Relaxed structures: TaCr2

Biaxial strain was applied to TaCr2 in the (111) plane. Positive strain is tensile. The atoms and the rest of the lattice relaxed, so that the only stress is the imposed one.

TaCr2 (Fd-3m), relaxed in LDA+SOC (VASP):
{"group": "Fd-3m", "origin": 2, "cell": {"a": 6.799}, "sites": [["Cr", "16c", 0, 0, 0], ["Ta", "8b", 0.125, 0.125, 0.625]]}

TaCr2 (Fd-3m), +0.75% biaxial strain in the (111) plane, relaxed in r2SCAN (our DFT code):
{"group": "R-3m", "cell": {"a": 4.911, "c": 11.85}, "sites": [["Cr", "3a", 0, 0, 0], ["Cr", "9d", 0, 0.5, 0.5], ["Ta", "6c", 0, 0, 0.3748]]}

TaCr2 (Fd-3m), +0.75% biaxial strain in the (111) plane, relaxed in PBEsol (our DFT code):
{"group": "R-3m", "cell": {"a": 4.885, "c": 11.783}, "sites": [["Cr", "3a", 0, 0, 0], ["Cr", "9d", 0, 0.5, 0.5], ["Ta", "6c", 0, 0, 0.3748]]}

TaCr2 (Fd-3m), +0.75% biaxial strain in the (111) plane, relaxed in r2SCAN+SOC (our DFT code):
{"group": "R-3m", "cell": {"a": 4.91, "c": 11.846}, "sites": [["Cr", "3a", 0, 0, 0], ["Cr", "9d", 0, 0.5, 0.5], ["Ta", "6c", 0, 0, 0.3748]]}

TaCr2 (Fd-3m), +0.75% biaxial strain in the (111) plane, relaxed in HSE06 (our DFT code):
{"group": "R-3m", "cell": {"a": 4.888, "c": 11.794}, "sites": [["Cr", "3a", 0, 0, 0], ["Cr", "9d", 0, 0.5, 0.5], ["Ta", "6c", 0, 0, 0.3748]]}

TaCr2 (Fd-3m), +1.5% biaxial strain in the (111) plane, relaxed in r2SCAN (our DFT code):
{"group": "R-3m", "cell": {"a": 4.948, "c": 11.76}, "sites": [["Cr", "3a", 0, 0, 0], ["Cr", "9d", 0, 0.5, 0.5], ["Ta", "6c", 0, 0, 0.3746]]}

TaCr2 (Fd-3m), +1.5% biaxial strain in the (111) plane, relaxed in PBEsol (our DFT code):
{"group": "R-3m", "cell": {"a": 4.921, "c": 11.691}, "sites": [["Cr", "3a", 0, 0, 0], ["Cr", "9d", 0, 0.5, 0.5], ["Ta", "6c", 0, 0, 0.3747]]}

TaCr2 (Fd-3m), +1.5% biaxial strain in the (111) plane, relaxed in r2SCAN+SOC (our DFT code):
{"group": "R-3m", "cell": {"a": 4.946, "c": 11.757}, "sites": [["Cr", "3a", 0, 0, 0], ["Cr", "9d", 0, 0.5, 0.5], ["Ta", "6c", 0, 0, 0.3746]]}

TaCr2 (Fd-3m), +1.5% biaxial strain in the (111) plane, relaxed in HSE06 (our DFT code):
{"group": "R-3m", "cell": {"a": 4.925, "c": 11.705}, "sites": [["Cr", "3a", 0, 0, 0], ["Cr", "9d", 0, 0.5, 0.5], ["Ta", "6c", 0, 0, 0.3745]]}

TaCr2 (Fd-3m), +2.25% biaxial strain in the (111) plane, relaxed in r2SCAN (our DFT code):
{"group": "R-3m", "cell": {"a": 4.984, "c": 11.671}, "sites": [["Cr", "3a", 0, 0, 0], ["Cr", "9d", 0, 0.5, 0.5], ["Ta", "6c", 0, 0, 0.3744]]}

TaCr2 (Fd-3m), +2.25% biaxial strain in the (111) plane, relaxed in PBEsol (our DFT code):
{"group": "R-3m", "cell": {"a": 4.958, "c": 11.602}, "sites": [["Cr", "3a", 0, 0, 0], ["Cr", "9d", 0, 0.5, 0.5], ["Ta", "6c", 0, 0, 0.3745]]}

TaCr2 (Fd-3m), +2.25% biaxial strain in the (111) plane, relaxed in LDA+SOC (VASP):
{"group": "R-3m", "cell": {"a": 4.916, "c": 11.469}, "sites": [["Cr", "3a", 0, 0, 0], ["Cr", "9d", 0, 0.5, 0.5], ["Ta", "6c", 0, 0, 0.3745]]}

TaCr2 (Fd-3m), +2.25% biaxial strain in the (111) plane, relaxed in GAM (VASP):
{"group": "R-3m", "cell": {"a": 4.996, "c": 11.755}, "sites": [["Cr", "3a", 0, 0, 0], ["Cr", "9d", 0, 0.5, 0.5], ["Ta", "6c", 0, 0, 0.3745]]}

TaCr2 (Fd-3m), +2.25% biaxial strain in the (111) plane, relaxed in r2SCAN+SOC (our DFT code):
{"group": "R-3m", "cell": {"a": 4.983, "c": 11.668}, "sites": [["Cr", "3a", 0, 0, 0], ["Cr", "9d", 0, 0.5, 0.5], ["Ta", "6c", 0, 0, 0.3744]]}

TaCr2 (Fd-3m), +2.25% biaxial strain in the (111) plane, relaxed in HSE06 (our DFT code):
{"group": "R-3m", "cell": {"a": 4.961, "c": 11.615}, "sites": [["Cr", "3a", 0, 0, 0], ["Cr", "9d", 0, 0.5, 0.5], ["Ta", "6c", 0, 0, 0.3742]]}

TaCr2 (Fd-3m), +2.25% biaxial strain in the (111) plane, relaxed in optB88-vdW (CP2K):
{"group": "R-3m", "cell": {"a": 4.999, "c": 11.674}, "sites": [["Cr", "3a", 0, 0, 0], ["Cr", "9d", 0, 0.5, 0.5], ["Ta", "6c", 0, 0, 0.3744]]}

TaCr2 (Fd-3m), +2.25% biaxial strain in the (111) plane, other dimensions held, relaxed in r2SCAN (our DFT code):
{"group": "R-3m", "cell": {"a": 4.984, "c": 11.94}, "sites": [["Cr", "3a", 0, 0, 0], ["Cr", "9d", 0, 0.5, 0.5], ["Ta", "6c", 0, 0, 0.3747]]}

TaCr2 (Fd-3m), +2.25% biaxial strain in the (111) plane, other dimensions held, relaxed in PBEsol (our DFT code):
{"group": "R-3m", "cell": {"a": 4.958, "c": 11.876}, "sites": [["Cr", "3a", 0, 0, 0], ["Cr", "9d", 0, 0.5, 0.5], ["Ta", "6c", 0, 0, 0.3747]]}

TaCr2 (Fd-3m), +2.25% biaxial strain in the (111) plane, other dimensions held, relaxed in r2SCAN+SOC (our DFT code):
{"group": "R-3m", "cell": {"a": 4.983, "c": 11.936}, "sites": [["Cr", "3a", 0, 0, 0], ["Cr", "9d", 0, 0.5, 0.5], ["Ta", "6c", 0, 0, 0.3747]]}

TaCr2 (Fd-3m), +2.25% biaxial strain in the (111) plane, other dimensions held, relaxed in HSE06 (our DFT code):
{"group": "R-3m", "cell": {"a": 4.961, "c": 11.885}, "sites": [["Cr", "3a", 0, 0, 0], ["Cr", "9d", 0, 0.5, 0.5], ["Ta", "6c", 0, 0, 0.3746]]}
